Relaxed structures: Mg12In3Ga

In Mg12In3Ga, one Mg atom in 48 (site 4 of 5) was replaced by Al, Zn or Au. All runs used one cell of 64 atoms, in which the atoms and the lattice relaxed.

Mg12In3Ga (P4/mmm), relaxed in r2SCAN:
{"group": "P4/mmm", "cell": {"a": 4.405, "c": 17.888}, "sites": [["Ga", "1d", 0.5, 0.5, 0.5], ["In", "1c", 0.5, 0.5, 0], ["In", "2h", 0.5, 0.5, 0.2542], ["Mg", "1a", 0, 0, 0], ["Mg", "1b", 0, 0, 0.5], ["Mg", "2g", 0, 0, 0.2545], ["Mg", "4i", 0, 0.5, 0.1274], ["Mg", "4i", 0, 0.5, 0.3815]]}

Mg12In3Ga (P4/mmm), relaxed in PBEsol:
{"group": "P4/mmm", "cell": {"a": 4.394, "c": 17.866}, "sites": [["Ga", "1d", 0.5, 0.5, 0.5], ["In", "1c", 0.5, 0.5, 0], ["In", "2h", 0.5, 0.5, 0.254], ["Mg", "1a", 0, 0, 0], ["Mg", "1b", 0, 0, 0.5], ["Mg", "2g", 0, 0, 0.2541], ["Mg", "4i", 0, 0.5, 0.1272], ["Mg", "4i", 0, 0.5, 0.3811]]}

Mg12In3Ga (P4/mmm), relaxed in HSE06:
{"group": "P4/mmm", "cell": {"a": 4.429, "c": 17.959}, "sites": [["Ga", "1d", 0.5, 0.5, 0.5], ["In", "1c", 0.5, 0.5, 0], ["In", "2h", 0.5, 0.5, 0.2542], ["Mg", "1a", 0, 0, 0], ["Mg", "1b", 0, 0, 0.5], ["Mg", "2g", 0, 0, 0.2543], ["Mg", "4i", 0, 0.5, 0.1274], ["Mg", "4i", 0, 0.5, 0.3813]]}

Al substituting for Mg (site 4 of 5) in Mg12In3Ga (P4/mmm), 1 in 48, relaxed in r2SCAN:
64
Lattice="0 8.7825 0 -8.8011 0 0 4.4005 4.3912 17.8828" pbc="T T T"
Mg 0 0.048 0.03
Mg 0 4.344 0.03
Mg -4.401 4.395 0.012
In -6.618 6.587 0.019
In -2.183 6.587 0.019
Mg -4.401 8.779 0.012
Mg -4.401 2.196 2.276
Al 0 2.196 2.281
Mg -6.635 4.341 2.276
Mg -2.166 4.341 2.276
Mg -4.401 6.587 2.277
Mg 0 6.587 2.276
Mg -6.635 8.832 2.276
Mg -2.166 8.832 2.276
In -6.599 2.196 4.547
In -2.202 2.196 4.547
Mg 0 4.344 4.522
Mg -4.401 4.391 4.535
In -6.619 6.587 4.523
In -2.183 6.587 4.523
Mg -4.401 8.783 4.535
Mg 0 8.83 4.522
Mg -4.401 2.196 6.832
Mg 0 2.196 6.833
Mg -6.604 4.397 6.812
Mg -2.197 4.397 6.812
Mg -4.401 6.587 6.797
Mg 0 6.587 6.789
Mg -6.604 8.777 6.812
Mg -2.197 8.777 6.812
Ga -6.594 2.196 8.928
Ga -2.207 2.196 8.928
Mg -4.401 4.409 8.938
Mg 0 4.414 8.938
Ga -2.197 6.587 8.942
Ga 2.197 6.587 8.942
Mg -4.401 8.765 8.938
Mg 0 8.76 8.938
Mg 0 10.978 11.048
Mg -2.2 4.391 11.062
Mg 2.2 4.391 11.062
Mg -4.401 6.587 11.075
Mg 0 6.587 11.077
Mg -2.2 8.783 11.062
Mg 2.2 8.783 11.062
Mg -4.401 10.978 11.053
Mg -4.401 4.379 13.337
Mg 0 4.377 13.336
Mg -4.401 8.794 13.337
Mg 0 8.796 13.336
In -2.203 10.978 13.336
In 2.203 10.978 13.336
In -2.194 6.587 13.353
In 2.194 6.587 13.353
Mg -2.208 4.384 15.615
Mg 2.208 4.384 15.615
Mg -4.401 6.587 15.601
Mg 0 6.587 15.601
Mg -2.208 8.79 15.615
Mg 2.208 8.79 15.615
Mg -4.401 10.978 15.627
Mg 0 10.978 15.62
In -2.196 6.587 17.881
In 2.196 6.587 17.881

Al substituting for Mg (site 4 of 5) in Mg12In3Ga (P4/mmm), 1 in 48, relaxed in PBEsol:
64
Lattice="0 8.7613 0 -8.7733 0 0 4.3867 4.3806 17.8717" pbc="T T T"
Mg 0 0.044 0.028
In -6.578 2.19 0.001
In -2.196 2.19 0.001
Mg 0 4.336 0.028
Mg -4.387 4.384 0.013
In -6.597 6.571 0.02
In -2.176 6.571 0.02
Mg -4.387 8.758 0.013
Mg -4.387 2.19 2.271
Al 0 2.19 2.275
Mg -6.614 4.332 2.272
Mg -2.16 4.332 2.272
Mg -4.387 6.571 2.272
Mg 0 6.571 2.271
Mg -6.614 8.81 2.272
Mg -2.16 8.81 2.272
In -6.579 2.19 4.538
In -2.194 2.19 4.538
Mg 0 4.336 4.513
Mg -4.387 4.38 4.526
In -6.598 6.571 4.516
In -2.176 6.571 4.516
Mg -4.387 8.761 4.526
Mg 0 8.806 4.513
Mg -4.387 2.19 6.815
Mg 0 2.19 6.817
Mg -6.583 4.386 6.801
Mg -2.19 4.386 6.801
Mg -4.387 6.571 6.789
Mg 0 6.571 6.782
Mg -6.583 8.756 6.801
Mg -2.19 8.756 6.801
Ga -6.572 2.19 8.923
Ga -2.201 2.19 8.923
Mg -4.387 4.394 8.932
Mg 0 4.398 8.931
Ga -2.189 6.571 8.935
Ga 2.189 6.571 8.935
Mg -4.387 8.748 8.932
Mg 0 8.744 8.931
Mg -2.193 4.38 11.062
Mg 2.193 4.38 11.062
Mg -4.387 6.571 11.071
Mg 0 6.571 11.073
Mg -2.193 8.762 11.062
Mg 2.193 8.762 11.062
Mg -4.387 10.952 11.056
Mg 0 10.952 11.051
Mg -4.387 4.372 13.337
Mg 0 4.37 13.334
In -2.187 6.571 13.347
In 2.187 6.571 13.347
Mg -4.387 8.77 13.337
Mg 0 8.772 13.334
In -2.196 10.952 13.334
In 2.196 10.952 13.334
Mg -2.198 4.375 15.609
Mg 2.198 4.375 15.609
Mg -4.387 6.571 15.599
Mg 0 6.571 15.599
Mg -2.198 8.767 15.609
Mg 2.198 8.767 15.609
Mg -4.387 10.952 15.62
Mg 0 10.952 15.614

Al substituting for Mg (site 4 of 5) in Mg12In3Ga (P4/mmm), 1 in 48, relaxed in HSE06:
64
Lattice="0 8.8268 0 -8.8437 0 0 4.4218 4.4134 17.9786" pbc="T T T"
Mg 0 0.046 0.028
In -6.632 2.207 0
In -2.212 2.207 0
Mg -4.422 4.416 0.013
Mg 0 4.368 0.028
In -6.651 6.62 0.021
In -2.193 6.62 0.021
Mg -4.422 8.825 0.013
Mg -4.422 2.207 2.287
Al 0 2.207 2.293
Mg -6.667 4.363 2.288
Mg -2.177 4.363 2.288
Mg -4.422 6.62 2.288
Mg 0 6.62 2.288
Mg -6.667 8.877 2.288
Mg -2.177 8.877 2.288
Mg 0 4.368 4.544
In -6.651 6.62 4.545
In -2.193 6.62 4.545
Mg 0 8.872 4.544
In -6.634 2.207 4.568
In -2.21 2.207 4.568
Mg -4.422 4.412 4.555
Mg -4.422 8.828 4.555
Mg -6.636 4.419 6.845
Mg -2.207 4.419 6.845
Mg -4.422 6.62 6.831
Mg 0 6.62 6.828
Mg -6.636 8.821 6.845
Mg -2.207 8.821 6.845
Mg -4.422 2.207 6.86
Mg 0 2.207 6.861
Ga -6.623 2.207 8.974
Ga -2.221 2.207 8.974
Mg -4.422 4.428 8.986
Mg 0 4.432 8.985
Ga -2.207 6.62 8.989
Ga 2.207 6.62 8.989
Mg -4.422 8.812 8.986
Mg 0 8.808 8.985
Mg -2.211 4.413 11.126
Mg 2.211 4.413 11.126
Mg -4.422 6.62 11.136
Mg 0 6.62 11.136
Mg -2.211 8.827 11.126
Mg 2.211 8.827 11.126
Mg -4.422 11.034 11.121
Mg 0 11.034 11.113
Mg -4.422 4.403 13.414
Mg 0 4.4 13.41
In -2.203 6.62 13.428
In 2.203 6.62 13.428
Mg -4.422 8.838 13.414
Mg 0 8.84 13.41
In -2.214 11.034 13.409
In 2.214 11.034 13.409
Mg -2.216 4.406 15.699
Mg 2.216 4.406 15.699
Mg -4.422 6.62 15.689
Mg 0 6.62 15.687
Mg -2.216 8.834 15.699
Mg 2.216 8.834 15.699
Mg -4.422 11.034 15.708
Mg 0 11.034 15.705

Zn substituting for Mg (site 4 of 5) in Mg12In3Ga (P4/mmm), 1 in 48, relaxed in r2SCAN:
64
Lattice="0 8.7556 0 -8.8134 0 0 4.4067 4.3778 17.8738" pbc="T T T"
Mg 0 0.078 0.042
Mg 0 4.3 0.042
Mg -4.407 4.384 0.021
In -6.635 6.567 0.033
In -2.178 6.567 0.033
Mg -4.407 8.749 0.021
Mg -4.407 2.189 2.275
Zn 0 2.189 2.28
Mg -6.665 4.292 2.276
Mg -2.148 4.292 2.276
Mg -4.407 6.567 2.277
Mg 0 6.567 2.277
Mg -6.665 8.842 2.276
Mg -2.148 8.842 2.276
Mg 0 4.297 4.507
Mg -4.407 4.38 4.526
In -6.634 6.567 4.508
In -2.179 6.567 4.508
Mg -4.407 8.753 4.526
Mg 0 8.836 4.507
In -6.592 2.189 4.564
In -2.222 2.189 4.564
Mg -4.407 2.189 6.832
Mg 0 2.189 6.84
Mg -6.613 4.386 6.807
Mg -2.2 4.386 6.807
Mg -4.407 6.567 6.787
Mg 0 6.567 6.763
Mg -6.613 8.747 6.807
Mg -2.2 8.747 6.807
Ga -6.605 2.189 8.928
Ga -2.209 2.189 8.928
Mg -4.407 4.4 8.932
Mg 0 4.408 8.932
Ga -6.61 6.567 8.931
Ga -2.203 6.567 8.931
Mg -4.407 8.733 8.932
Mg 0 8.725 8.932
Mg -4.407 10.944 11.044
Mg 0 10.944 11.039
Mg -2.203 4.378 11.054
Mg 2.203 4.378 11.054
Mg -4.407 6.567 11.072
Mg 0 6.567 11.077
Mg -2.203 8.756 11.054
Mg 2.203 8.756 11.054
Mg -4.407 4.363 13.332
Mg 0 4.362 13.329
In -2.199 6.567 13.342
In 2.199 6.567 13.342
Mg -4.407 8.77 13.332
Mg 0 8.771 13.329
In -2.205 10.944 13.334
In 2.205 10.944 13.334
Mg -2.207 4.369 15.611
Mg 2.207 4.369 15.611
Mg -4.407 6.567 15.585
Mg 0 6.567 15.589
Mg -2.207 8.764 15.611
Mg 2.207 8.764 15.611
Mg -4.407 10.944 15.638
Mg 0 10.944 15.618
In -2.184 6.567 17.855
In 2.184 6.567 17.855

Zn substituting for Mg (site 4 of 5) in Mg12In3Ga (P4/mmm), 1 in 48, relaxed in PBEsol:
64
Lattice="0 8.6837 0 -8.8183 0 0 4.4092 4.3419 17.911" pbc="T T T"
Mg 0 0.079 0.045
Mg 0 4.263 0.045
Mg -4.409 4.351 0.02
In -6.64 6.513 0.034
In -2.178 6.513 0.034
Mg -4.409 8.675 0.02
Mg -4.409 2.171 2.274
Zn 0 2.171 2.274
Mg -6.669 4.255 2.274
Mg -2.15 4.255 2.274
Mg -4.409 6.513 2.275
Mg 0 6.513 2.275
Mg -6.669 8.771 2.274
Mg -2.15 8.771 2.274
Mg -4.409 4.347 4.525
Mg 0 4.259 4.502
In -6.639 6.513 4.509
In -2.179 6.513 4.509
Mg -4.409 8.678 4.525
Mg 0 8.766 4.502
In -6.596 2.171 4.564
In -2.223 2.171 4.564
Mg -4.409 2.171 6.828
Mg 0 2.171 6.839
Mg -6.617 4.351 6.813
Mg -2.202 4.351 6.813
Mg -4.409 6.513 6.793
Mg 0 6.513 6.765
Mg -6.617 8.675 6.813
Mg -2.202 8.675 6.813
Ga -6.61 2.171 8.946
Ga -2.209 2.171 8.946
Mg 0 4.37 8.949
Ga -2.203 6.513 8.95
Ga 2.203 6.513 8.95
Mg 0 8.656 8.949
Mg -4.409 4.358 8.951
Mg -4.409 8.667 8.951
Mg -2.205 4.342 11.085
Mg 2.205 4.342 11.085
Mg -4.409 6.513 11.103
Mg 0 6.513 11.108
Mg -2.205 8.684 11.085
Mg 2.205 8.684 11.085
Mg -4.409 10.855 11.083
Mg 0 10.855 11.077
Mg -4.409 4.328 13.372
Mg 0 4.329 13.368
In -2.202 6.513 13.377
In 2.202 6.513 13.377
Mg -4.409 8.697 13.372
Mg 0 8.696 13.368
In -2.207 10.855 13.37
In 2.207 10.855 13.37
Mg -4.409 6.513 15.627
Mg 0 6.513 15.633
Mg -2.209 4.333 15.651
Mg 2.209 4.333 15.651
Mg -2.209 8.693 15.651
Mg 2.209 8.693 15.651
Mg -4.409 10.855 15.679
Mg 0 10.855 15.656
In -2.186 6.513 17.894
In 2.186 6.513 17.894

Zn substituting for Mg (site 4 of 5) in Mg12In3Ga (P4/mmm), 1 in 48, relaxed in HSE06:
64
Lattice="0 8.8134 0 -8.8547 0 0 4.4273 4.4067 17.9576" pbc="T T T"
Mg 0 0.066 0.035
Mg 0 4.341 0.035
Mg -4.427 4.412 0.018
In -6.662 6.61 0.029
In -2.192 6.61 0.029
Mg -4.427 8.808 0.018
Mg -4.427 2.203 2.287
Zn 0 2.203 2.291
Mg -6.688 4.333 2.286
Mg -2.167 4.333 2.286
Mg -4.427 6.61 2.287
Mg 0 6.61 2.286
Mg -6.688 8.887 2.286
Mg -2.167 8.887 2.286
Mg 0 4.342 4.531
Mg -4.427 4.407 4.547
In -6.663 6.61 4.532
In -2.192 6.61 4.532
Mg -4.427 8.813 4.547
Mg 0 8.879 4.531
In -6.63 2.203 4.579
In -2.225 2.203 4.579
Mg -6.644 4.415 6.837
Mg -2.211 4.415 6.837
Mg -4.427 6.61 6.82
Mg 0 6.61 6.806
Mg -6.644 8.806 6.837
Mg -2.211 8.806 6.837
Mg -4.427 2.203 6.857
Mg 0 2.203 6.86
Ga -6.637 2.203 8.969
Ga -2.218 2.203 8.969
Mg -4.427 4.424 8.975
Mg 0 4.428 8.974
Ga -6.641 6.61 8.975
Ga -2.214 6.61 8.975
Mg -4.427 8.796 8.975
Mg 0 8.792 8.974
Mg -2.214 4.406 11.11
Mg 2.214 4.406 11.11
Mg -4.427 6.61 11.123
Mg 0 6.61 11.124
Mg -2.214 8.814 11.11
Mg 2.214 8.814 11.11
Mg -4.427 11.017 11.104
Mg 0 11.017 11.101
Mg -4.427 4.395 13.398
Mg 0 4.395 13.394
In -2.21 6.61 13.404
In 2.21 6.61 13.404
Mg -4.427 8.825 13.398
Mg 0 8.825 13.394
In -2.215 11.017 13.397
In 2.215 11.017 13.397
Mg -2.217 4.399 15.682
Mg 2.217 4.399 15.682
Mg -4.427 6.61 15.663
Mg 0 6.61 15.663
Mg -2.217 8.821 15.682
Mg 2.217 8.821 15.682
Mg -4.427 11.017 15.702
Mg 0 11.017 15.688
In -2.199 6.61 17.944
In 2.199 6.61 17.944

Au substituting for Mg (site 4 of 5) in Mg12In3Ga (P4/mmm), 1 in 48, relaxed in r2SCAN:
64
Lattice="0 8.7052 0 -8.8483 0 0 4.4242 4.3526 17.8808" pbc="T T T"
Mg -4.424 4.367 0.035
Mg -4.424 8.691 0.035
Mg 0 0.138 0.069
Mg 0 4.215 0.069
In -6.68 6.529 0.06
In -2.168 6.529 0.06
Mg -4.424 2.176 2.273
Au 0 2.176 2.268
Mg -6.717 4.215 2.275
Mg -2.132 4.215 2.275
Mg -4.424 6.529 2.276
Mg 0 6.529 2.278
Mg -6.717 8.843 2.275
Mg -2.132 8.843 2.275
Mg 0 4.205 4.479
Mg -4.424 4.358 4.512
In -6.678 6.529 4.479
In -2.17 6.529 4.479
Mg -4.424 8.7 4.512
Mg 0 8.853 4.479
In -6.584 2.176 4.601
In -2.264 2.176 4.601
Mg 0 6.529 6.715
Mg -6.643 4.368 6.801
Mg -2.205 4.368 6.801
Mg -4.424 6.529 6.76
Mg -6.643 8.689 6.801
Mg -2.205 8.689 6.801
Mg -4.424 2.176 6.862
Mg 0 2.176 6.872
Ga -6.628 2.176 8.932
Ga -2.22 2.176 8.932
Mg -4.424 4.401 8.934
Mg 0 4.415 8.933
Ga -6.636 6.529 8.929
Ga -2.212 6.529 8.929
Mg 0 8.643 8.933
Mg -4.424 8.656 8.934
Mg -4.424 10.882 11.032
Mg 0 10.882 11.026
Mg -2.212 4.352 11.057
Mg 2.212 4.352 11.057
Mg -4.424 6.529 11.098
Mg 0 6.529 11.108
Mg -2.212 8.706 11.057
Mg 2.212 8.706 11.057
Mg -4.424 4.325 13.341
Mg 0 4.321 13.338
Mg -4.424 8.733 13.341
Mg 0 8.737 13.338
In -2.216 10.882 13.346
In 2.216 10.882 13.346
In -2.206 6.529 13.351
In 2.206 6.529 13.351
Mg -2.219 4.337 15.631
Mg 2.219 4.337 15.631
Mg -4.424 6.529 15.574
Mg 0 6.529 15.575
Mg -2.219 8.721 15.631
Mg 2.219 8.721 15.631
Mg 0 10.882 15.641
Mg -4.424 10.882 15.679
In -2.16 6.529 17.829
In 2.16 6.529 17.829

Au substituting for Mg (site 4 of 5) in Mg12In3Ga (P4/mmm), 1 in 48, relaxed in PBEsol:
64
Lattice="0 8.6623 0 -8.8352 0 0 4.4176 4.3311 17.8907" pbc="T T T"
Mg -4.418 4.345 0.034
Mg -4.418 8.649 0.034
Mg 0 0.137 0.07
Mg 0 4.194 0.07
In -6.67 6.497 0.06
In -2.166 6.497 0.06
Mg -4.418 2.166 2.269
Au 0 2.166 2.262
Mg -6.707 4.194 2.271
Mg -2.129 4.194 2.271
Mg -4.418 6.497 2.272
Mg 0 6.497 2.273
Mg -6.707 8.8 2.271
Mg -2.129 8.8 2.271
Mg 0 4.183 4.47
Mg -4.418 4.339 4.505
In -6.669 6.497 4.477
In -2.166 6.497 4.477
Mg -4.418 8.654 4.505
Mg 0 8.811 4.47
In -6.576 2.166 4.59
In -2.259 2.166 4.59
Mg 0 6.497 6.716
Mg -4.418 2.166 6.848
Mg -6.634 4.346 6.796
Mg -2.202 4.346 6.796
Mg -4.418 6.497 6.759
Mg -6.634 8.648 6.796
Mg -2.202 8.648 6.796
Mg 0 2.166 6.857
Ga -6.619 2.166 8.938
Ga -2.216 2.166 8.938
Mg -4.418 4.369 8.939
Mg 0 4.382 8.937
Ga -6.626 6.497 8.93
Ga -2.21 6.497 8.93
Mg -4.418 8.624 8.939
Mg 0 8.612 8.937
Mg -2.209 4.33 11.072
Mg 2.209 4.33 11.072
Mg -4.418 6.497 11.107
Mg 0 6.497 11.112
Mg -2.209 8.663 11.072
Mg 2.209 8.663 11.072
Mg -4.418 10.828 11.059
Mg 0 10.828 11.052
Mg -4.418 4.306 13.359
Mg 0 4.305 13.356
In -2.204 6.497 13.362
In 2.204 6.497 13.362
Mg -4.418 8.687 13.359
Mg 0 8.688 13.356
In -2.211 10.828 13.364
In 2.211 10.828 13.364
Mg -2.217 4.316 15.644
Mg 2.217 4.316 15.644
Mg -4.418 6.497 15.59
Mg 0 6.497 15.593
Mg -2.217 8.677 15.644
Mg 2.217 8.677 15.644
Mg -4.418 10.828 15.693
Mg 0 10.828 15.655
In -2.161 6.497 17.844
In 2.161 6.497 17.844

Au substituting for Mg (site 4 of 5) in Mg12In3Ga (P4/mmm), 1 in 48, relaxed in HSE06:
64
Lattice="0 8.7219 0 -8.8996 0 0 4.4498 4.361 18.021" pbc="T T T"
Mg -4.45 4.374 0.035
Mg -4.45 8.709 0.035
Mg 0 0.134 0.068
Mg 0 4.227 0.068
In -6.719 6.541 0.061
In -2.18 6.541 0.061
Mg -4.45 2.18 2.287
Au 0 2.18 2.279
Mg -6.754 4.225 2.288
Mg -2.146 4.225 2.288
Mg -4.45 6.541 2.29
Mg 0 6.541 2.291
Mg -6.754 8.857 2.288
Mg -2.146 8.857 2.288
Mg 0 4.217 4.506
Mg -4.45 4.367 4.539
In -6.719 6.541 4.51
In -2.18 6.541 4.51
Mg -4.45 8.716 4.539
Mg 0 8.866 4.506
In -6.624 2.18 4.626
In -2.276 2.18 4.626
Mg -6.682 4.376 6.848
Mg -2.218 4.376 6.848
Mg -4.45 6.541 6.809
Mg 0 6.541 6.772
Mg -6.682 8.707 6.848
Mg -2.218 8.707 6.848
Mg -4.45 2.18 6.903
Mg 0 2.18 6.904
Ga -6.667 2.18 9.002
Ga -2.232 2.18 9.002
Mg -4.45 4.402 9.005
Mg 0 4.409 9.002
Ga -6.676 6.541 8.996
Ga -2.224 6.541 8.996
Mg -4.45 8.681 9.005
Mg 0 8.674 9.002
Mg -4.45 10.902 11.137
Mg 0 10.902 11.132
Mg -2.225 4.36 11.151
Mg 2.225 4.36 11.151
Mg -4.45 6.541 11.187
Mg 0 6.541 11.19
Mg -2.225 8.723 11.151
Mg 2.225 8.723 11.151
Mg -4.45 4.338 13.455
Mg 0 4.333 13.451
In -2.219 6.541 13.459
In 2.219 6.541 13.459
Mg -4.45 8.745 13.455
Mg 0 8.75 13.451
In -2.229 10.902 13.459
In 2.229 10.902 13.459
Mg -4.45 6.541 15.706
Mg 0 6.541 15.702
Mg -2.233 4.345 15.758
Mg 2.233 4.345 15.758
Mg -2.233 8.738 15.758
Mg 2.233 8.738 15.758
Mg -4.45 10.902 15.802
Mg 0 10.902 15.768
In -2.176 6.541 17.973
In 2.176 6.541 17.973
